Relaxed structures: Hf2Ir2Co2InGa

In Hf2Ir2Co2InGa, every Ga atom was replaced by Si, Zn, Sn or Pb. Each began in the structure of Hf2Ir2Co2InGa, and the atoms and the lattice relaxed within its symmetry.

Hf2Ir2Co2InSi (P-4m2), relaxed in PBEsol (VASP):
{"group": "P-4m2", "cell": {"a": 4.561, "c": 5.802}, "sites": [["Co", "2g", 0, 0.5, 0.7258], ["Hf", "1a", 0, 0, 0], ["Hf", "1b", 0.5, 0.5, 0], ["In", "1c", 0.5, 0.5, 0.5], ["Ir", "2g", 0, 0.5, 0.2498], ["Si", "1d", 0, 0, 0.5]]}

Hf2Ir2Co2InZn (P-4m2), spin-polarized, relaxed in r2SCAN (VASP):
{"group": "P-4m2", "cell": {"a": 4.548, "c": 6.087}, "sites": [["Co", "2g", 0, 0.5, 0.7333], ["Hf", "1a", 0, 0, 0], ["Hf", "1b", 0.5, 0.5, 0], ["In", "1c", 0.5, 0.5, 0.5], ["Ir", "2g", 0, 0.5, 0.241], ["Zn", "1d", 0, 0, 0.5]]}

Hf2Ir2Co2InZn (P-4m2), spin-polarized, relaxed in PBEsol (VASP):
{"group": "P-4m2", "cell": {"a": 4.523, "c": 5.945}, "sites": [["Co", "2g", 0, 0.5, 0.7406], ["Hf", "1a", 0, 0, 0], ["Hf", "1b", 0.5, 0.5, 0], ["In", "1c", 0.5, 0.5, 0.5], ["Ir", "2g", 0, 0.5, 0.2461], ["Zn", "1d", 0, 0, 0.5]]}

Hf2Ir2Co2InSn (P-4m2), spin-polarized, relaxed in r2SCAN (VASP):
{"group": "P-4m2", "cell": {"a": 4.595, "c": 6.326}, "sites": [["Co", "2g", 0, 0.5, 0.7425], ["Hf", "1a", 0, 0, 0], ["Hf", "1b", 0.5, 0.5, 0], ["In", "1c", 0.5, 0.5, 0.5], ["Ir", "2g", 0, 0.5, 0.2271], ["Sn", "1d", 0, 0, 0.5]]}

Hf2Ir2Co2InSn (P-4m2), spin-polarized, relaxed in PBEsol (VASP):
{"group": "P-4m2", "cell": {"a": 4.582, "c": 6.157}, "sites": [["Co", "2g", 0, 0.5, 0.742], ["Hf", "1a", 0, 0, 0], ["Hf", "1b", 0.5, 0.5, 0], ["In", "1c", 0.5, 0.5, 0.5], ["Ir", "2g", 0, 0.5, 0.2322], ["Sn", "1d", 0, 0, 0.5]]}

Hf2Ir2Co2InPb (P-4m2), spin-polarized, relaxed in r2SCAN (VASP):
{"group": "P-4m2", "cell": {"a": 4.627, "c": 6.452}, "sites": [["Co", "2g", 0, 0.5, 0.7505], ["Hf", "1a", 0, 0, 0], ["Hf", "1b", 0.5, 0.5, 0], ["In", "1c", 0.5, 0.5, 0.5], ["Ir", "2g", 0, 0.5, 0.2165], ["Pb", "1d", 0, 0, 0.5]]}

Hf2Ir2Co2InPb (P-4m2), spin-polarized, relaxed in PBEsol (VASP):
{"group": "P-4m2", "cell": {"a": 4.601, "c": 6.299}, "sites": [["Co", "2g", 0, 0.5, 0.7517], ["Hf", "1a", 0, 0, 0], ["Hf", "1b", 0.5, 0.5, 0], ["In", "1c", 0.5, 0.5, 0.5], ["Ir", "2g", 0, 0.5, 0.222], ["Pb", "1d", 0, 0, 0.5]]}

Hf2Ir2Co2InPb (P-4m2), held on the lattice of Hf2Ir2Co2InGa, relaxed in r2SCAN (VASP):
{"group": "P-4m2", "cell": {"a": 4.575, "c": 5.925}, "sites": [["Co", "2g", 0, 0.5, 0.7421], ["Hf", "1a", 0, 0, 0], ["Hf", "1b", 0.5, 0.5, 0], ["In", "1c", 0.5, 0.5, 0.5], ["Ir", "2g", 0, 0.5, 0.2324], ["Pb", "1d", 0, 0, 0.5]]}

Hf2Ir2Co2InPb (P-4m2), held on the lattice of Hf2Ir2Co2InGa, relaxed in PBEsol (VASP):
{"group": "P-4m2", "cell": {"a": 4.554, "c": 5.884}, "sites": [["Co", "2g", 0, 0.5, 0.7439], ["Hf", "1a", 0, 0, 0], ["Hf", "1b", 0.5, 0.5, 0], ["In", "1c", 0.5, 0.5, 0.5], ["Ir", "2g", 0, 0.5, 0.234], ["Pb", "1d", 0, 0, 0.5]]}
